Relaxed structures: CaGa4O7

The amount of Pd in CaGa4O7 was varied, by putting it in place of one Ga atom (site 1 of 2) in cells of 48 and 24 atoms. In each cell the atoms and the lattice relaxed.

Pd substituting for Ga (site 1 of 2) in CaGa4O7 (C2/c), 6.25% Pd, spin-polarized, relaxed in HSE06:
48
Lattice="-5.0104 -4.5251 -5.3376 -5.1889 4.6424 -5.2678 8.0954 4.3849 -5.4011" pbc="T T T"
O -1.521 5.025 -12.913
O -1.584 2.206 -12.652
Ga 1.726 5.033 -11.949
Ga -1.226 3.69 -11.674
O -4.949 2.28 -11.392
O 1.637 6.742 -11.404
O 1.734 0.455 -11.173
O 0.534 3.905 -11.063
O -1.09 0.697 -10.291
O -2.287 4.061 -10.234
Ga 0.658 0.676 -9.695
Pd -2.6 -0.692 -9.604
Ca -4.053 2.894 -9.323
Ga 1.041 3.831 -9.278
Ca 2.486 7.233 -9.33
Ga -5.584 -0.477 -9.191
O 2.615 4.77 -9.183
O -4.049 0.573 -9.09
Ga -8.578 0.899 -8.983
Ga -1.84 5.364 -8.989
O 1.106 2.143 -8.689
O 0.895 -0.708 -8.51
O -6.841 0.583 -8.35
O -0.124 4.927 -8.337
O -2.056 -0.71 -7.657
O 4.667 3.894 -7.641
O -2.964 5.206 -7.549
O -3.053 2.348 -7.299
Ga -0.247 -0.885 -7.096
Ga 6.432 3.629 -7.053
Ga -3.195 0.596 -6.891
Ga 3.49 5.02 -6.751
Ca -4.568 -2.721 -6.698
Ca 2.002 1.584 -6.647
O -4.789 -0.289 -6.531
Ga 0.249 5.083 -6.527
Ga -2.746 3.831 -6.32
O 1.863 4.109 -6.274
O 0.109 0.47 -5.869
O -0.997 4.022 -5.669
O -2.685 0.611 -5.008
O -3.848 4.086 -4.883
O 3.338 2.189 -4.793
O -3.71 -2.209 -4.624
Ga -0.933 0.801 -4.397
Ga -3.879 -0.488 -4.096
O -0.448 2.294 -3.44
O -0.63 -0.531 -3.146

Pd substituting for Ga (site 1 of 2) in CaGa4O7 (C2/c), 6.25% Pd, spin-polarized, relaxed in PBEsol:
48
Lattice="-4.9892 -4.5134 -5.3015 -5.1856 4.6334 -5.2173 8.1043 4.3509 -5.3857" pbc="T T T"
O -1.5 5.005 -12.839
O -1.557 2.202 -12.613
Ga 1.759 4.989 -11.86
Ga -1.198 3.659 -11.598
O -4.931 2.26 -11.272
O 1.648 6.696 -11.305
O 1.775 0.407 -11.09
O 0.569 3.84 -10.992
O -1.102 0.714 -10.279
O -2.289 4.069 -10.185
Ga 0.641 0.657 -9.655
Pd -2.58 -0.706 -9.553
Ca -4.037 2.916 -9.259
Ca 2.481 7.264 -9.277
Ga 1.058 3.8 -9.197
Ga -5.54 -0.493 -9.119
O -4.011 0.573 -8.956
O 2.631 4.759 -9.042
Ga -8.537 0.912 -8.906
Ga -1.827 5.372 -8.934
O 1.107 2.106 -8.614
O 0.902 -0.727 -8.461
O -6.791 0.591 -8.283
O -0.107 4.933 -8.297
O -2.053 -0.76 -7.601
O 4.678 3.832 -7.645
O -2.953 5.207 -7.495
O -3.019 2.356 -7.288
Ga -0.241 -0.902 -7.046
Ga 6.426 3.583 -7.028
Ga -3.189 0.596 -6.888
Ga 3.467 4.974 -6.807
Ca -4.539 -2.773 -6.64
Ca 2.02 1.541 -6.604
Ga 0.258 5.062 -6.486
O -4.758 -0.305 -6.366
Ga -2.728 3.818 -6.272
O 1.855 4.056 -6.25
O 0.143 0.448 -5.814
O -0.97 3.968 -5.63
O -2.671 0.658 -4.991
O -3.852 4.09 -4.854
O 3.382 2.195 -4.814
O -3.655 -2.204 -4.631
Ga -0.927 0.796 -4.359
Ga -3.893 -0.473 -4.142
O -0.444 2.274 -3.366
O -0.593 -0.534 -3.105

Pd substituting for Ga (site 1 of 2) in CaGa4O7 (C2/c), 6.25% Pd, spin-polarized, relaxed in r2SCAN:
48
Lattice="-4.9857 -4.5053 -5.3162 -5.1911 4.6341 -5.2309 8.0967 4.3387 -5.3951" pbc="T T T"
O -1.504 4.984 -12.886
O -1.564 2.185 -12.627
Ga 1.746 4.978 -11.897
Ga -1.205 3.654 -11.636
O -4.94 2.253 -11.316
O 1.626 6.682 -11.347
O 1.759 0.401 -11.107
O 0.552 3.844 -11.024
O -1.087 0.71 -10.277
O -2.284 4.065 -10.221
Ga 0.651 0.655 -9.66
Pd -2.583 -0.71 -9.564
Ca -4.047 2.917 -9.279
Ca 2.472 7.24 -9.299
Ga 1.052 3.799 -9.236
Ga -5.554 -0.477 -9.148
O 2.62 4.747 -9.117
O -4.024 0.572 -8.999
Ga -1.821 5.355 -8.965
Ga -8.54 0.919 -8.94
O 1.111 2.113 -8.644
O 0.897 -0.72 -8.463
O -6.807 0.588 -8.308
O -0.113 4.91 -8.317
O -2.051 -0.744 -7.599
O 4.662 3.84 -7.636
O -2.953 5.189 -7.536
O -3.021 2.346 -7.288
Ga -0.244 -0.902 -7.052
Ga 6.413 3.575 -7.031
Ga -3.191 0.594 -6.883
Ga 3.473 4.97 -6.77
Ca -4.533 -2.756 -6.66
Ca 2.023 1.535 -6.624
Ga 0.255 5.051 -6.509
O -4.769 -0.295 -6.433
Ga -2.73 3.819 -6.297
O 1.853 4.062 -6.27
O 0.132 0.44 -5.815
O -0.982 3.982 -5.645
O -2.678 0.649 -4.99
O -3.851 4.105 -4.884
O 3.392 2.186 -4.81
O -3.656 -2.185 -4.622
Ga -0.934 0.799 -4.365
Ga -3.887 -0.464 -4.113
O -0.442 2.282 -3.398
O -0.618 -0.524 -3.105

Pd substituting for Ga (site 1 of 2) in CaGa4O7 (C2/c), 6.25% Pd, spin-polarized, relaxed in r2SCAN+D3(BJ)-ATM:
48
Lattice="-4.9625 -4.4868 -5.3176 -5.187 4.6272 -5.2238 8.0542 4.3036 -5.3774" pbc="T T T"
O -1.519 4.971 -12.86
O -1.582 2.17 -12.611
Ga 1.719 4.945 -11.876
Ga -1.227 3.636 -11.616
O -4.943 2.242 -11.299
O 1.587 6.645 -11.323
O 1.741 0.392 -11.1
O 0.53 3.806 -11.007
O -1.095 0.713 -10.255
O -2.299 4.053 -10.201
Pd -2.58 -0.715 -9.552
Ga 0.644 0.64 -9.646
Ca -4.055 2.906 -9.268
Ca 2.432 7.191 -9.28
Ga 1.029 3.772 -9.22
Ga -5.543 -0.475 -9.141
O 2.592 4.724 -9.111
O -4.014 0.571 -8.992
Ga -8.519 0.928 -8.935
Ga -1.83 5.341 -8.948
O 1.103 2.091 -8.623
O 0.887 -0.741 -8.459
O -6.789 0.595 -8.304
O -0.126 4.891 -8.302
O -2.053 -0.751 -7.587
O 4.623 3.806 -7.616
O -2.957 5.184 -7.517
O -3.023 2.344 -7.287
Ga -0.247 -0.909 -7.043
Ga 6.374 3.543 -7.015
Ga -3.183 0.595 -6.879
Ca -4.507 -2.735 -6.657
Ga 3.45 4.944 -6.744
Ca 2.017 1.533 -6.607
Ga 0.24 5.026 -6.495
O -4.758 -0.296 -6.43
Ga -2.739 3.809 -6.286
O 1.833 4.035 -6.255
O 0.13 0.436 -5.814
O -0.993 3.953 -5.634
O -2.675 0.665 -4.987
O -3.857 4.095 -4.874
O 3.392 2.178 -4.799
O -3.629 -2.169 -4.624
Ga -0.931 0.796 -4.364
Ga -3.876 -0.455 -4.112
O -0.436 2.27 -3.389
O -0.623 -0.534 -3.111

Pd substituting for Ga (site 1 of 2) in CaGa4O7 (C2/c), 6.25% Pd, spin-polarized, relaxed in r2SCAN0:
48
Lattice="-4.9513 -4.483 -5.2868 -5.1569 4.6148 -5.2036 8.0518 4.3188 -5.3769" pbc="T T T"
O -1.483 4.955 -12.829
O -1.553 2.166 -12.55
Ga 1.741 4.957 -11.844
Ga -1.194 3.639 -11.584
O -4.906 2.242 -11.275
O 1.621 6.653 -11.308
O 1.752 0.404 -11.058
O 0.548 3.84 -10.973
O -1.059 0.68 -10.213
O -2.257 4.047 -10.171
Ga 0.669 0.654 -9.608
Pd -2.556 -0.697 -9.518
Ca 2.466 7.194 -9.257
Ca -4.019 2.899 -9.234
Ga 1.05 3.787 -9.198
Ga -5.522 -0.462 -9.097
O 2.612 4.72 -9.116
O -3.992 0.566 -8.988
Ga -8.489 0.916 -8.896
Ga -1.802 5.325 -8.922
O 1.116 2.112 -8.612
O 0.906 -0.708 -8.417
O -6.772 0.583 -8.261
O -0.109 4.877 -8.271
O -2.023 -0.715 -7.577
O 4.643 3.839 -7.596
O -2.927 5.162 -7.503
O -3.01 2.33 -7.236
Ga -0.233 -0.896 -7.021
Ga 6.385 3.563 -7
Ga -3.159 0.589 -6.837
Ga 3.466 4.947 -6.714
Ca -4.503 -2.731 -6.628
Ca 2.019 1.526 -6.597
Ga 0.257 5.023 -6.473
O -4.739 -0.285 -6.443
Ga -2.715 3.805 -6.269
O 1.85 4.052 -6.232
O 0.13 0.436 -5.79
O -0.984 3.98 -5.614
O -2.652 0.629 -4.962
O -3.823 4.091 -4.862
O 3.36 2.18 -4.767
O -3.644 -2.169 -4.581
Ga -0.918 0.798 -4.345
Ga -3.852 -0.46 -4.072
O -0.426 2.282 -3.404
O -0.619 -0.513 -3.089

Pd substituting for Ga (site 1 of 2) in CaGa4O7 (C2/c), 12.5% Pd, spin-polarized, relaxed in HSE06:
24
Lattice="1.6251 -0.1453 -5.3228 -6.5415 -4.3494 0.0712 -6.8815 4.8383 0.2242" pbc="T T T"
O -2.625 0.758 -4.948
O -10.442 -0.112 -4.766
O -3.151 -2.176 -4.713
Ga -0.912 0.747 -4.292
Pd -4.13 -0.571 -4.139
Ca -5.705 3.118 -3.801
Ga -7.118 -0.404 -3.656
O -5.588 0.641 -3.458
Ga -10.019 1.158 -3.476
O -6.927 -2.132 -3.226
O -0.623 -0.562 -3.024
O -8.35 0.647 -2.783
O -3.588 -0.598 -2.202
O -11.166 0.93 -2.077
O -4.679 2.485 -1.866
Ga -1.794 -0.8 -1.641
Ga -4.748 0.716 -1.46
Ca -6.027 -2.796 -1.227
Ga -7.949 0.826 -0.989
Ga -10.922 -0.403 -0.801
O -6.357 -0.158 -0.788
O -8.157 2.534 -0.497
O -1.408 0.507 -0.374
O -9.191 -0.235 -0.125

Pd substituting for Ga (site 1 of 2) in CaGa4O7 (C2/c), 12.5% Pd, spin-polarized, relaxed in PBEsol:
24
Lattice="1.6073 -0.1626 -5.3166 -6.4865 -4.2998 0.0507 -6.8666 4.8488 0.221" pbc="T T T"
O -2.648 0.81 -4.948
O -10.421 -0.051 -4.779
O -3.074 -2.134 -4.738
Ga -0.926 0.733 -4.296
Pd -4.122 -0.571 -4.144
Ca -5.712 3.133 -3.808
Ga -7.072 -0.395 -3.666
O -5.553 0.678 -3.471
Ga -9.969 1.217 -3.482
O -6.875 -2.121 -3.213
O -0.629 -0.596 -3.042
O -8.296 0.687 -2.803
O -3.598 -0.624 -2.196
O -11.12 1.005 -2.08
O -4.685 2.511 -1.892
Ga -1.793 -0.804 -1.646
Ga -4.728 0.738 -1.479
Ca -5.965 -2.73 -1.221
Ga -7.903 0.848 -1.002
Ga -10.876 -0.346 -0.812
O -6.323 -0.168 -0.809
O -8.133 2.55 -0.482
O -1.395 0.512 -0.384
O -9.134 -0.244 -0.145

Pd substituting for Ga (site 1 of 2) in CaGa4O7 (C2/c), 12.5% Pd, spin-polarized, relaxed in r2SCAN:
24
Lattice="1.6104 -0.1648 -5.3236 -6.4858 -4.2936 0.0528 -6.8767 4.8581 0.224" pbc="T T T"
O -2.635 0.804 -4.953
O -10.411 -0.048 -4.786
O -3.072 -2.141 -4.732
Ga -0.923 0.738 -4.294
Pd -4.122 -0.57 -4.142
Ca -5.722 3.137 -3.807
Ga -7.086 -0.377 -3.676
O -5.566 0.677 -3.472
Ga -9.972 1.215 -3.49
O -6.868 -2.098 -3.237
O -0.637 -0.576 -3.029
O -8.308 0.688 -2.804
O -3.592 -0.603 -2.181
O -11.119 1.004 -2.091
O -4.687 2.509 -1.879
Ga -1.795 -0.799 -1.636
Ga -4.733 0.742 -1.47
Ca -5.964 -2.727 -1.234
Ga -7.91 0.856 -1.008
Ga -10.88 -0.335 -0.815
O -6.332 -0.149 -0.815
O -8.144 2.555 -0.497
O -1.4 0.508 -0.37
O -9.147 -0.213 -0.144

Pd substituting for Ga (site 1 of 2) in CaGa4O7 (C2/c), 12.5% Pd, spin-polarized, relaxed in r2SCAN+D3(BJ)-ATM:
24
Lattice="1.5971 -0.179 -5.3154 -6.4428 -4.2542 0.0368 -6.8653 4.866 0.2226" pbc="T T T"
O -2.634 0.821 -4.95
O -10.381 -0.014 -4.787
O -3.035 -2.115 -4.733
Ga -0.925 0.729 -4.292
Pd -4.109 -0.563 -4.142
Ca -5.729 3.132 -3.807
Ga -7.064 -0.361 -3.682
O -5.544 0.69 -3.483
Ga -9.934 1.248 -3.497
O -6.824 -2.077 -3.242
O -0.643 -0.591 -3.037
O -8.274 0.712 -2.812
O -3.587 -0.597 -2.18
O -11.073 1.054 -2.092
O -4.692 2.521 -1.884
Ga -1.791 -0.797 -1.637
Ga -4.712 0.757 -1.474
Ca -5.916 -2.68 -1.24
Ga -7.879 0.874 -1.017
Ga -10.844 -0.294 -0.826
O -6.307 -0.136 -0.823
O -8.131 2.566 -0.5
O -1.394 0.514 -0.378
O -9.111 -0.201 -0.156

Pd substituting for Ga (site 1 of 2) in CaGa4O7 (C2/c), 12.5% Pd, spin-polarized, relaxed in r2SCAN0:
24
Lattice="1.6136 -0.1625 -5.2917 -6.4603 -4.2793 0.0655 -6.8464 4.8365 0.2344" pbc="T T T"
O -2.601 0.769 -4.916
O -3.077 -2.131 -4.68
O -10.349 -0.053 -4.74
Ga -0.904 0.74 -4.26
Pd -4.092 -0.559 -4.112
Ca -5.688 3.125 -3.771
Ga -7.057 -0.367 -3.635
Ga -9.923 1.201 -3.454
O -5.534 0.661 -3.448
O -6.829 -2.079 -3.216
O -0.623 -0.554 -2.991
O -8.273 0.679 -2.766
O -3.561 -0.579 -2.177
O -11.062 0.984 -2.065
O -4.667 2.487 -1.846
Ga -1.784 -0.794 -1.619
Ga -4.709 0.731 -1.448
Ca -5.942 -2.739 -1.223
Ga -7.877 0.85 -0.982
Ga -10.833 -0.342 -0.795
O -6.304 -0.136 -0.789
O -8.114 2.541 -0.489
O -1.396 0.498 -0.356
O -9.116 -0.196 -0.122
